Relaxed structures: ZnTiO3

In ZnTiO3, every Ti atom was replaced by Mo or Hf. Each began in the structure of ZnTiO3, and the atoms and the lattice relaxed within its symmetry.

ZnTiO3 (R-3), relaxed in PBEsol (VASP):
{"group": "R-3", "cell": {"a": 5.068, "c": 13.844}, "sites": [["O", "18f", 0.0169, 0.6463, 0.9209], ["Ti", "6c", 0, 0, 0.3539], ["Zn", "6c", 0, 0, 0.1395]]}

ZnTiO3 (R-3), relaxed in r2SCANh (VASP):
{"group": "R-3", "cell": {"a": 5.069, "c": 13.866}, "sites": [["O", "18f", 0.0165, 0.3711, 0.9212], ["Ti", "6c", 0, 0, 0.3533], ["Zn", "6c", 0, 0, 0.1386]]}

ZnTiO3 (R-3), relaxed in WC (SIESTA):
{"group": "R-3", "cell": {"a": 5.08, "c": 13.795}, "sites": [["O", "18f", 0.0177, 0.3724, 0.9207], ["Ti", "6c", 0, 0, 0.3546], ["Zn", "6c", 0, 0, 0.1377]]}

ZnHfO3 (R-3), relaxed in r2SCANh (VASP):
{"group": "R-3", "cell": {"a": 5.315, "c": 14.006}, "sites": [["Hf", "6c", 0, 0, 0.3535], ["O", "18f", 0.0072, 0.306, 0.2526], ["Zn", "6c", 0, 0, 0.1382]]}

ZnHfO3 (R-3), relaxed in WC (SIESTA):
{"group": "R-3", "cell": {"a": 5.328, "c": 13.925}, "sites": [["Hf", "6c", 0, 0, 0.3551], ["O", "18f", 0.0065, 0.304, 0.2521], ["Zn", "6c", 0, 0, 0.1371]]}

ZnHfO3 (R-3), held on the lattice of ZnTiO3, relaxed in PBEsol (VASP):
{"group": "R-3", "cell": {"a": 5.068, "c": 13.844}, "sites": [["Hf", "6c", 0, 0, 0.3567], ["O", "18f", 0.0015, 0.7004, 0.749], ["Zn", "6c", 0, 0, 0.1426]]}

ZnHfO3 (R-3), held on the lattice of ZnTiO3, relaxed in r2SCANh (VASP):
{"group": "R-3", "cell": {"a": 5.07, "c": 13.869}, "sites": [["Hf", "6c", 0, 0, 0.3565], ["O", "18f", 0.0004, 0.3012, 0.7488], ["Zn", "6c", 0, 0, 0.143]]}
